Relaxed structures: RuAl2

The amount of Na in RuAl2 was varied, by putting it in place of one Al atom in cells of 48, 24 and 6 atoms. In each cell the atoms and the lattice relaxed.

RuAl2 (Fddd), relaxed in LDA (GPAW):
{"group": "Fddd", "origin": 2, "cell": {"a": 4.668, "b": 7.925, "c": 8.706}, "sites": [["Al", "16f", 0.125, 0.2961, 0.125], ["Ru", "8b", 0.125, 0.125, 0.625]]}

RuAl2 (Fddd), relaxed in LAK (VASP):
{"group": "Fddd", "origin": 2, "cell": {"a": 4.731, "b": 8.032, "c": 8.845}, "sites": [["Al", "16f", 0.125, 0.2953, 0.125], ["Ru", "8b", 0.125, 0.125, 0.625]]}

Na substituting for Al in RuAl2 (Fddd), 3.12% Na, relaxed in r2SCAN (our DFT code):
48
Lattice="4.7027 -7.9806 -0.0119 -4.7027 -7.9806 0.0119 4.7249 0 -8.8672" pbc="T T T"
Ru 4.728 -11.971 -8.864
Ru 7.095 -7.984 -8.87
Al 4.734 -1.359 -8.851
Al 2.381 -5.381 -8.847
Ru 3.443 -13.926 -6.66
Ru 5.895 -9.972 -6.656
Al 3.544 -8.602 -6.681
Al 5.895 -7.349 -6.656
Al 5.895 -4.624 -6.656
Al 3.559 -3.36 -6.654
Al 3.529 -11.341 -6.647
Ru 1.192 -10.052 -6.644
Na 1.192 -7.324 -6.644
Ru 3.644 -5.945 -6.641
Al 1.192 -4.585 -6.644
Al 3.544 -0.622 -6.62
Al 2.357 -14.596 -4.426
Ru 2.375 -11.967 -4.412
Al 0.012 -10.586 -4.428
Al 4.708 -10.609 -4.438
Al 2.353 -9.339 -4.45
Ru 4.696 -7.984 -4.443
Al 2.367 -6.602 -4.418
Al 0.003 -5.381 -4.442
Al 4.728 -5.34 -4.432
Ru 2.36 -3.991 -4.437
Al 2.356 -1.369 -4.425
Ru -0.043 -7.996 -4.338
Ru 1.17 -13.964 -2.223
Al 1.176 -11.352 -2.217
Ru -1.17 -10.01 -2.211
Ru 3.533 -9.969 -2.223
Al 1.189 -8.619 -2.211
Al -1.17 -7.362 -2.211
Al 3.533 -7.357 -2.223
Ru 1.193 -5.983 -2.211
Al -1.17 -4.625 -2.211
Al 3.533 -4.633 -2.223
Al 1.187 -3.371 -2.217
Al 1.173 -0.639 -2.223
Ru -2.298 -7.996 -0.084
Al -0.004 -14.583 -0.015
Al -2.352 -10.586 0.006
Al 2.357 -10.609 -0.008
Al 0.006 -9.349 -0.009
Al 0.005 -6.616 -0.008
Al 2.337 -5.34 -0.014
Ru -0.012 -3.986 -0.021

Na substituting for Al in RuAl2 (Fddd), 3.12% Na, relaxed in PBEsol (our DFT code):
48
Lattice="4.6979 -7.9753 -0.0122 -4.6979 -7.9753 0.0122 4.7205 0 -8.8521" pbc="T T T"
Ru 7.087 -7.978 -8.854
Ru 4.723 -11.964 -8.849
Al 2.379 -5.379 -8.831
Al 4.732 -1.357 -8.837
Al 3.532 -8.591 -6.668
Ru 3.439 -13.916 -6.648
Al 3.527 -11.332 -6.636
Ru 1.191 -10.046 -6.633
Ru 5.889 -9.966 -6.645
Na 1.191 -7.316 -6.633
Al 5.889 -7.348 -6.645
Ru 3.642 -5.941 -6.631
Al 1.191 -4.587 -6.633
Al 5.889 -4.621 -6.645
Al 3.554 -3.356 -6.642
Al 3.549 -0.615 -6.61
Al 2.354 -14.586 -4.417
Ru 2.372 -11.959 -4.406
Al 0.012 -10.581 -4.419
Al 4.703 -10.601 -4.431
Al 2.349 -9.332 -4.441
Ru 4.691 -7.978 -4.436
Al 2.364 -6.599 -4.416
Al 0.004 -5.379 -4.435
Al 4.723 -5.338 -4.423
Ru 2.358 -3.988 -4.43
Al 2.356 -1.369 -4.42
Ru -0.042 -7.992 -4.329
Ru 1.17 -13.955 -2.218
Al 1.175 -11.345 -2.212
Ru -1.169 -10.003 -2.207
Ru 3.529 -9.962 -2.219
Al 1.188 -8.614 -2.205
Al -1.169 -7.356 -2.207
Al 3.529 -7.351 -2.219
Ru 1.191 -5.98 -2.209
Al -1.169 -4.621 -2.207
Al 3.529 -4.627 -2.219
Al 1.185 -3.37 -2.214
Al 1.172 -0.639 -2.221
Ru -2.295 -7.992 -0.085
Al -0.003 -14.574 -0.01
Al -2.35 -10.581 0.005
Al 2.355 -10.601 -0.007
Al 0.005 -9.344 -0.006
Al 0.006 -6.611 -0.009
Al 2.335 -5.338 -0.015
Ru -0.011 -3.983 -0.021

Na substituting for Al in RuAl2 (Fddd), 6.25% Na, relaxed in r2SCAN (our DFT code):
24
Lattice="-4.7281 -3.9885 4.4851 4.7281 -3.9885 -4.4851 4.6836 -3.9885 4.437" pbc="T T T"
Al 3.525 -4.624 -2.206
Al 4.709 -6.609 -0.024
Al 2.36 -5.379 0.02
Al 2.35 -2.62 -0.012
Al 0.028 -1.346 0.036
Ru 4.643 -3.994 0.054
Ru 5.871 -9.959 2.2
Al 3.533 -8.612 2.17
Al 5.871 -7.357 2.2
Na 1.165 -7.324 2.225
Ru -1.287 -5.96 2.199
Al 1.165 -4.584 2.225
Al -1.183 -3.367 2.24
Al 3.514 -3.367 2.209
Ru 1.165 -2.072 2.225
Ru 3.617 -5.96 2.25
Al 4.679 -10.576 4.404
Al 2.303 -9.323 4.413
Ru 4.666 -7.988 4.433
Al -0.029 -5.379 4.429
Ru -2.313 -3.994 4.395
Al 2.335 -6.587 4.482
Ru 2.348 -3.999 4.453
Al 1.143 -8.619 6.686

Na substituting for Al in RuAl2 (Fddd), 6.25% Na, relaxed in PBEsol (our DFT code):
24
Lattice="-4.723 -3.9857 4.4755 4.723 -3.9857 -4.4755 4.679 -3.9857 4.4281" pbc="T T T"
Al 3.529 -4.612 -2.203
Al 4.704 -6.609 -0.024
Al 2.359 -5.379 0.017
Al 2.348 -2.623 -0.011
Al 0.029 -1.344 0.036
Ru 4.638 -3.995 0.057
Ru 5.865 -9.953 2.196
Al 3.522 -8.598 2.167
Al 5.865 -7.352 2.196
Na 1.164 -7.32 2.22
Ru -1.287 -5.953 2.196
Ru 3.615 -5.953 2.244
Al 1.164 -4.591 2.22
Al -1.181 -3.36 2.23
Al 3.509 -3.36 2.21
Ru 1.164 -2.074 2.22
Al 4.675 -10.567 4.404
Al 2.3 -9.316 4.404
Ru 4.662 -7.981 4.422
Al -0.031 -5.379 4.422
Ru -2.31 -3.995 4.383
Ru 2.345 -3.995 4.446
Al 2.333 -6.582 4.464
Al 1.142 -8.611 6.672

Na substituting for Al in RuAl2 (Fddd), 6.25% Na, relaxed in HSE06 (our DFT code):
24
Lattice="-4.713 -3.9831 4.4715 4.713 -3.9831 -4.4715 4.6657 -3.9831 4.4206" pbc="T T T"
Al 3.52 -4.608 -2.203
Al 4.693 -6.596 -0.028
Al 2.353 -5.377 0.015
Al 2.341 -2.613 -0.01
Al 0.028 -1.353 0.036
Ru 4.614 -3.988 0.054
Ru 5.85 -9.945 2.191
Al 3.514 -8.591 2.164
Al 5.85 -7.353 2.191
Na 1.161 -7.312 2.217
Ru -1.293 -5.951 2.193
Ru 3.614 -5.951 2.24
Al 1.161 -4.575 2.217
Al -1.181 -3.363 2.231
Al 3.502 -3.363 2.203
Ru 1.161 -2.073 2.217
Al 4.666 -10.557 4.391
Al 2.293 -9.319 4.397
Ru 4.646 -7.981 4.418
Al -0.032 -5.377 4.419
Ru -2.293 -3.988 4.379
Ru 2.341 -3.998 4.436
Al 2.321 -6.574 4.463
Al 1.137 -8.601 6.663

Na substituting for Al in RuAl2 (Fddd), 25% Na, relaxed in r2SCAN (our DFT code):
6
Lattice="2.3604 -4.0236 -0.059 -2.3604 -4.0236 0.059 2.4687 0 -4.6584" pbc="T T T"
Ru 1.234 -6.043 -2.329
Na 1.234 -3.379 -2.329
Al 1.234 -0.639 -2.329
Al 0 -6.618 0
Ru 0 -4.071 0
Al 0 -1.379 0

Na substituting for Al in RuAl2 (Fddd), 25% Na, relaxed in PBEsol (our DFT code):
6
Lattice="2.3594 -4.0149 -0.0578 -2.3594 -4.0149 0.0578 2.4656 0 -4.6416" pbc="T T T"
Ru 1.233 -6.024 -2.321
Na 1.233 -3.362 -2.321
Al 1.233 -0.626 -2.321
Al 0 -6.618 0
Ru 0 -4.069 0
Al 0 -1.382 0

Na substituting for Al in RuAl2 (Fddd), 25% Na, relaxed in LDA (GPAW):
6
Lattice="2.3371 -3.9821 -0.0553 -2.3371 -3.9821 0.0553 2.4384 0 -4.6033" pbc="T T T"
Ru 1.219 -5.971 -2.302
Na 1.219 -3.331 -2.302
Al 1.219 -0.618 -2.302
Al 0 -6.572 0
Ru 0 -4.037 0
Al 0 -1.373 0

Na substituting for Al in RuAl2 (Fddd), 25% Na, relaxed in LAK (VASP):
6
Lattice="2.3729 -4.0528 -0.0563 -2.3729 -4.0528 0.0563 2.4753 0 -4.6987" pbc="T T T"
Ru 1.238 -6.084 -2.349
Na 1.238 -3.391 -2.349
Al 1.238 -0.652 -2.349
Al 0 -6.673 0
Ru 0 -4.102 0
Al 0 -1.388 0
